Relaxed structures: IrCo4Ni3

In IrCo4Ni3, every Ir atom was replaced by Ag or Pt. Each began in the structure of IrCo4Ni3, and the atoms and the lattice relaxed within its symmetry.

IrCo4Ni3 (P3m1), spin-polarized, relaxed in r2SCAN:
{"group": "P3m1", "cell": {"a": 2.544, "c": 16.2}, "sites": [["Co", "1a", 0, 0, 0.0054], ["Co", "1a", 0, 0, 0.2512], ["Co", "1b", "1/3", "2/3", 0.1268], ["Co", "1c", "2/3", "1/3", 0.3719], ["Ir", "1a", 0, 0, 0.7502], ["Ni", "1a", 0, 0, 0.4944], ["Ni", "1b", "1/3", "2/3", 0.6176], ["Ni", "1c", "2/3", "1/3", 0.8825]]}

IrCo4Ni3 (P3m1), spin-polarized, relaxed in r2SCAN+rVV10:
{"group": "P3m1", "cell": {"a": 2.535, "c": 16.141}, "sites": [["Co", "1a", 0, 0, 0.0054], ["Co", "1a", 0, 0, 0.2512], ["Co", "1b", "1/3", "2/3", 0.1269], ["Co", "1c", "2/3", "1/3", 0.372], ["Ir", "1a", 0, 0, 0.7502], ["Ni", "1a", 0, 0, 0.4944], ["Ni", "1b", "1/3", "2/3", 0.6176], ["Ni", "1c", "2/3", "1/3", 0.8825]]}

IrCo4Ni3 (P3m1), spin-polarized, relaxed in HSE06:
{"group": "P3m1", "cell": {"a": 2.606, "c": 16.535}, "sites": [["Co", "1a", 0, 0, 0.0027], ["Co", "1a", 0, 0, 0.2536], ["Co", "1b", "1/3", "2/3", 0.1284], ["Co", "1c", "2/3", "1/3", 0.3743], ["Ir", "1a", 0, 0, 0.7501], ["Ni", "1a", 0, 0, 0.4962], ["Ni", "1b", "1/3", "2/3", 0.6176], ["Ni", "1c", "2/3", "1/3", 0.877]]}

PtCo4Ni3 (P3m1), spin-polarized, relaxed in PBEsol:
{"group": "P3m1", "cell": {"a": 2.533, "c": 16.15}, "sites": [["Co", "1a", 0, 0, 0.0083], ["Co", "1a", 0, 0, 0.2508], ["Co", "1b", "1/3", "2/3", 0.1283], ["Co", "1c", "2/3", "1/3", 0.3707], ["Ni", "1a", 0, 0, 0.4913], ["Ni", "1b", "1/3", "2/3", 0.6138], ["Ni", "1c", "2/3", "1/3", 0.8868], ["Pt", "1a", 0, 0, 0.7501]]}

PtCo4Ni3 (P3m1), spin-polarized, relaxed in r2SCAN+rVV10:
{"group": "P3m1", "cell": {"a": 2.541, "c": 16.243}, "sites": [["Co", "1a", 0, 0, 0.007], ["Co", "1a", 0, 0, 0.2511], ["Co", "1b", "1/3", "2/3", 0.1278], ["Co", "1c", "2/3", "1/3", 0.3709], ["Ni", "1a", 0, 0, 0.4924], ["Ni", "1b", "1/3", "2/3", 0.6139], ["Ni", "1c", "2/3", "1/3", 0.8866], ["Pt", "1a", 0, 0, 0.7503]]}

PtCo4Ni3 (P3m1), spin-polarized, relaxed in HSE06:
{"group": "P3m1", "cell": {"a": 2.629, "c": 16.576}, "sites": [["Co", "1a", 0, 0, 0.0034], ["Co", "1a", 0, 0, 0.2534], ["Co", "1b", "1/3", "2/3", 0.1288], ["Co", "1c", "2/3", "1/3", 0.3731], ["Ni", "1a", 0, 0, 0.4939], ["Ni", "1b", "1/3", "2/3", 0.6144], ["Ni", "1c", "2/3", "1/3", 0.8839], ["Pt", "1a", 0, 0, 0.7491]]}
